Relaxed structures: Ba4GeP

Shear strain was applied to Ba4GeP between [110] and [001]. The strain is the decrease of the right angle between them, in hundredths of a radian. Indices refer to the conventional cell of the ordered crystal (P4/mmm). On the cubic axes of the simpler crystal in which P and Ge aren't told apart, [001] is of the type <100> and [110] is of the type <100>. Only the atoms relaxed in the strained cells.

Ba4GeP (P4/mmm), relaxed in LDA (GPAW):
{"group": "P4/mmm", "cell": {"a": 5.409, "c": 7.642}, "sites": [["Ba", "4i", 0, 0.5, 0.2576], ["Ge", "1a", 0, 0, 0], ["P", "1d", 0.5, 0.5, 0.5]]}

Ba4GeP (P4/mmm), relaxed in r2SCAN+SOC (our DFT code):
{"group": "P4/mmm", "cell": {"a": 5.557, "c": 7.836}, "sites": [["Ba", "4i", 0, 0.5, 0.2565], ["Ge", "1a", 0, 0, 0], ["P", "1d", 0.5, 0.5, 0.5]]}

Ba4GeP (P4/mmm), relaxed in OFR2 (VASP):
{"group": "P4/mmm", "cell": {"a": 5.478, "c": 7.734}, "sites": [["Ba", "4i", 0, 0.5, 0.2566], ["Ge", "1a", 0, 0, 0], ["P", "1d", 0.5, 0.5, 0.5]]}

Ba4GeP (P4/mmm), relaxed in HISS (our DFT code):
{"group": "P4/mmm", "cell": {"a": 5.562, "c": 7.809}, "sites": [["Ba", "4i", 0, 0.5, 0.2571], ["Ge", "1a", 0, 0, 0], ["P", "1d", 0.5, 0.5, 0.5]]}

Ba4GeP (P4/mmm), +1.8% shear strain between [110] and [001], relaxed in r2SCAN (our DFT code):
{"group": "C2/m", "cell": {"a": 7.861, "b": 7.861, "c": 7.837, "beta": 91.03}, "sites": [["Ba", "8j", 0.2498, 0.2481, 0.7435], ["Ge", "2a", 0, 0, 0], ["P", "2d", 0, 0.5, 0.5]]}

Ba4GeP (P4/mmm), +1.8% shear strain between [110] and [001], relaxed in PBEsol (our DFT code):
{"group": "C2/m", "cell": {"a": 7.711, "b": 7.711, "c": 7.708, "beta": 91.03}, "sites": [["Ba", "8j", 0.2498, 0.2476, 0.7423], ["Ge", "2a", 0, 0, 0], ["P", "2d", 0, 0.5, 0.5]]}

Ba4GeP (P4/mmm), +1.8% shear strain between [110] and [001], relaxed in r2SCAN+SOC (our DFT code):
{"group": "C2/m", "cell": {"a": 7.859, "b": 7.859, "c": 7.836, "beta": 91.03}, "sites": [["Ba", "8j", 0.2498, 0.2482, 0.7435], ["Ge", "2a", 0, 0, 0], ["P", "2d", 0, 0.5, 0.5]]}

Ba4GeP (P4/mmm), +1.8% shear strain between [110] and [001], relaxed in OFR2 (VASP):
{"group": "C2/m", "cell": {"a": 7.748, "b": 7.748, "c": 7.733, "beta": 91.03}, "sites": [["Ba", "8j", 0.2499, 0.2479, 0.7434], ["Ge", "2a", 0, 0, 0], ["P", "2d", 0, 0.5, 0.5]]}

Ba4GeP (P4/mmm), +1.8% shear strain between [110] and [001], relaxed in HSE06 (our DFT code):
{"group": "C2/m", "cell": {"a": 7.876, "b": 7.876, "c": 7.818, "beta": 91.03}, "sites": [["Ba", "8j", 0.2497, 0.2484, 0.7431], ["Ge", "2a", 0, 0, 0], ["P", "2d", 0, 0.5, 0.5]]}

Ba4GeP (P4/mmm), +1.8% shear strain between [110] and [001], relaxed in HISS (our DFT code):
{"group": "C2/m", "cell": {"a": 7.867, "b": 7.866, "c": 7.809, "beta": 91.03}, "sites": [["Ba", "8j", 0.2497, 0.2484, 0.7429], ["Ge", "2a", 0, 0, 0], ["P", "2d", 0, 0.5, 0.5]]}

Ba4GeP (P4/mmm), +3.6% shear strain between [110] and [001], relaxed in r2SCAN (our DFT code):
{"group": "C2/m", "cell": {"a": 7.862, "b": 7.861, "c": 7.838, "beta": 92.06}, "sites": [["Ba", "8j", 0.2495, 0.2463, 0.7434], ["Ge", "2a", 0, 0, 0], ["P", "2d", 0, 0.5, 0.5]]}

Ba4GeP (P4/mmm), +3.6% shear strain between [110] and [001], relaxed in PBEsol (our DFT code):
{"group": "C2/m", "cell": {"a": 7.712, "b": 7.711, "c": 7.709, "beta": 92.06}, "sites": [["Ba", "8j", 0.2496, 0.2452, 0.7423], ["Ge", "2a", 0, 0, 0], ["P", "2d", 0, 0.5, 0.5]]}

Ba4GeP (P4/mmm), +3.6% shear strain between [110] and [001], relaxed in r2SCAN+SOC (our DFT code):
{"group": "C2/m", "cell": {"a": 7.86, "b": 7.859, "c": 7.837, "beta": 92.06}, "sites": [["Ba", "8j", 0.2495, 0.2463, 0.7435], ["Ge", "2a", 0, 0, 0], ["P", "2d", 0, 0.5, 0.5]]}

Ba4GeP (P4/mmm), +3.6% shear strain between [110] and [001], relaxed in OFR2 (VASP):
{"group": "C2/m", "cell": {"a": 7.749, "b": 7.748, "c": 7.734, "beta": 92.06}, "sites": [["Ba", "8j", 0.2496, 0.2458, 0.7433], ["Ge", "2a", 0, 0, 0], ["P", "2d", 0, 0.5, 0.5]]}

Ba4GeP (P4/mmm), +3.6% shear strain between [110] and [001], relaxed in HSE06 (our DFT code):
{"group": "C2/m", "cell": {"a": 7.877, "b": 7.876, "c": 7.819, "beta": 92.06}, "sites": [["Ba", "8j", 0.2493, 0.2468, 0.7432], ["Ge", "2a", 0, 0, 0], ["P", "2d", 0, 0.5, 0.5]]}

Ba4GeP (P4/mmm), +3.6% shear strain between [110] and [001], relaxed in HISS (our DFT code):
{"group": "C2/m", "cell": {"a": 7.868, "b": 7.866, "c": 7.81, "beta": 92.06}, "sites": [["Ba", "8j", 0.2493, 0.2468, 0.7429], ["Ge", "2a", 0, 0, 0], ["P", "2d", 0, 0.5, 0.5]]}

Ba4GeP (P4/mmm), +5.4% shear strain between [110] and [001], relaxed in r2SCAN (our DFT code):
{"group": "C2/m", "cell": {"a": 7.863, "b": 7.861, "c": 7.84, "beta": 93.09}, "sites": [["Ba", "8j", 0.2492, 0.2445, 0.7434], ["Ge", "2a", 0, 0, 0], ["P", "2d", 0, 0.5, 0.5]]}

Ba4GeP (P4/mmm), +5.4% shear strain between [110] and [001], relaxed in PBEsol (our DFT code):
{"group": "C2/m", "cell": {"a": 7.714, "b": 7.711, "c": 7.71, "beta": 93.09}, "sites": [["Ba", "8j", 0.2494, 0.243, 0.7423], ["Ge", "2a", 0, 0, 0], ["P", "2d", 0, 0.5, 0.5]]}

Ba4GeP (P4/mmm), +5.4% shear strain between [110] and [001], relaxed in LDA (GPAW):
{"group": "C2/m", "cell": {"a": 7.651, "b": 7.649, "c": 7.646, "beta": 93.09}, "sites": [["Ba", "8j", 0.2495, 0.2421, 0.7423], ["Ge", "2a", 0, 0, 0], ["P", "2d", 0, 0.5, 0.5]]}

Ba4GeP (P4/mmm), +5.4% shear strain between [110] and [001], relaxed in r2SCAN+SOC (our DFT code):
{"group": "C2/m", "cell": {"a": 7.862, "b": 7.859, "c": 7.839, "beta": 93.09}, "sites": [["Ba", "8j", 0.2493, 0.2445, 0.7435], ["Ge", "2a", 0, 0, 0], ["P", "2d", 0, 0.5, 0.5]]}

Ba4GeP (P4/mmm), +5.4% shear strain between [110] and [001], relaxed in OFR2 (VASP):
{"group": "C2/m", "cell": {"a": 7.751, "b": 7.748, "c": 7.736, "beta": 93.09}, "sites": [["Ba", "8j", 0.2493, 0.2437, 0.7434], ["Ge", "2a", 0, 0, 0], ["P", "2d", 0, 0.5, 0.5]]}

Ba4GeP (P4/mmm), +5.4% shear strain between [110] and [001], relaxed in HSE06 (our DFT code):
{"group": "C2/m", "cell": {"a": 7.879, "b": 7.876, "c": 7.82, "beta": 93.09}, "sites": [["Ba", "8j", 0.2489, 0.2453, 0.7432], ["Ge", "2a", 0, 0, 0], ["P", "2d", 0, 0.5, 0.5]]}

Ba4GeP (P4/mmm), +5.4% shear strain between [110] and [001], relaxed in HISS (our DFT code):
{"group": "C2/m", "cell": {"a": 7.869, "b": 7.866, "c": 7.812, "beta": 93.09}, "sites": [["Ba", "8j", 0.249, 0.2452, 0.7429], ["Ge", "2a", 0, 0, 0], ["P", "2d", 0, 0.5, 0.5]]}
